Trigonal Y2PtZnO6 from first principles

Y2PtZnO6 was built from La2PdZnO6 (R-3) by replacing La by Y, then replacing Pd by Pt.

Structure relaxed by HSE06 in the program VASP. Also run on that structure: LAK (VASP). Relaxed separately: r2SCAN (VASP) and the machine-learned potential MACE-MPA-0.

Computing times, on virtual CPUs of a shared Intel Xeon server
Method | k-points | One run
HSE06 (VASP) | 3×3×3 | 6.1 min on 16 CPUs
r2SCAN (VASP) | 5×5×5 | 5.7 min on 1 CPU
LAK (VASP) | 5×5×5 | 16 min on 1 CPU
mTASK (VASP) | 5×5×5 | 31 min on 1 CPU
DD-RSH-CAM (VASP) | 3×3×3 | 7.1 min on 8 CPUs
HSE06+BSE (VASP) | 6×6×6 | 26 min on 16 CPUs
MACE-MPA-0 | n/a | under 1 s on 1 CPU
One run is the wall time to compute the 10-atom cell from scratch, at fixed geometry with those k-points, plus any analysis of its bands, orbitals and charges, which differs between methods. One run of DD-RSH-CAM (VASP) leaves out the run for its permittivity. Semilocal runs correct the energies, forces and stresses of HSE06 (VASP) for a coarse k-mesh, and a single run's time leaves them out. The time of a method with +BSE in its name includes its semilocal bands and screening, but not the run whose gap it borrows.

Spin-orbit coupling is left out of the properties listed below, though the crystal holds Pt. The HSE06 k-mesh is coarse, which can put its gap about 0.05 eV off.

The crystal is trigonal (R-3). Its primitive cell in POSCAR format:
Y2PtZnO6
1.0
2.7892 1.6103 4.4654
-2.7892 1.6103 4.4654
0 -3.2207 4.4654
O Zn Pt Y
6 1 1 2
Direct
0.2804 0.6366 0.851
0.7196 0.3634 0.149
0.851 0.2804 0.6366
0.149 0.7196 0.3634
0.6366 0.851 0.2804
0.3634 0.149 0.7196
0 0 0
0.5 0.5 0.5
0.2733 0.2733 0.2733
0.7267 0.7267 0.7267

Y has 6 O at 2.21 to 2.44 Å; Zn has 6 O at 2.10 Å; Pt has 6 O at 2.00 Å.

Property | Method and value
Band gap (eV) | HSE06 gives 3.71, r2SCAN gives 2.36, LAK gives 2.58
Formation energy (eV/atom) | HSE06 gives −2.317, r2SCAN gives −2.450
Volume per atom (Å³) | HSE06 gives 12.03, r2SCAN gives 11.90, MACE-MPA-0 gives 12.53
Bulk modulus (GPa) | MACE-MPA-0 gives 113
Harmonic-mean electron mass (m_e) | HSE06 gives 1.337, r2SCAN gives 1.743
Harmonic-mean hole mass (m_e) | HSE06 gives 1.45, r2SCAN gives 1.47

In HSE06 the gap is direct. The hybrid DD-RSH-CAM in the program VASP disagrees on the band gap, giving 4.79 eV. Excitons were added by the Bethe-Salpeter equation (HSE06+BSE, in VASP), on r2SCAN bands moved rigidly to the gap of HSE06. In tests, such excitons' binding energies lay 10 to 90% above those of published calculations. The ions are held still. In a polar crystal their screening weakens the real binding, at times severalfold if it is well under 1 eV. The equation's k-mesh and limited bands can put its refractive index 5% off, or 10% near the absorption edge. HSE06's gap is often 1 to 3 eV too narrow in a wide-gap crystal, and about 1 eV in a thin film, which puts the excitons too low by as much, and an index up to 15% too high. In HSE06+BSE, the lowest direct exciton's binding energy is 1.03 eV and the mean refractive index at 589 nm is 2.33. The binding energy counts from the smallest direct gap, and that exciton is dark or weak.

At 0 K, MACE-MPA-0 finds no imaginary vibration in a supercell of 80 atoms.